Orthorhombic Cu3BiP2Cl2 from first principles

This crystal was built from Cu3SbP2Cl2 (Fmm2; itself made from Cu3SbS4 by substitution) by replacing Sb by Bi.

How was it computed?
PBE: plane-wave DFT (VASP), gave the structure
PET-OMAD-S: machine-learned potential, relaxed for itself

Computing times, on virtual CPUs of a shared server
Method | k-points | One run
PBE (VASP) | 8×8×8 | 3.5 min on 4 CPUs
PET-OMAD-S | n/a | under 1 s on 1 CPU
One run is the wall time to compute the 8-atom cell from scratch, at fixed geometry with those k-points, plus any analysis of its bands, orbitals and charges, which differs between methods.

A machine-learned potential finds that this structure, once disturbed, distorts and gains at least 27 meV per atom. Spin-orbit coupling is left out of the properties listed below, though the crystal holds Bi. The formation energy's elemental references include orthorhombic P.

Where are the atoms?
The crystal is orthorhombic (Fmm2). Its primitive cell in extended XYZ format, in Å:
8
Lattice="0 4.2873 6.1608 3.17 0 6.1608 3.17 4.2873 0" pbc="T T T"
P 1.979 4.287 4.17
P 4.361 4.287 4.17
Cl 3.17 6.044 7.628
Cl 3.17 2.531 7.628
Cu 4.755 6.431 9.774
Cu 1.585 2.144 3.614
Cu 3.17 4.287 6.132
Bi 3.17 4.287 0.01

What does the calculation predict?
Method | Band gap (eV) | Formation energy (eV/atom) | Volume per atom (Å³)
PBE | 0.31 | −0.137 | 20.93
PET-OMAD-S | n/a | −0.145 | 19.63

In PBE the gap is indirect; the conduction edge is mainly Cu d and P p.

What is known of its stability?
At 0 K, PET-OMAD-S finds a vibration that is very soft or unstable.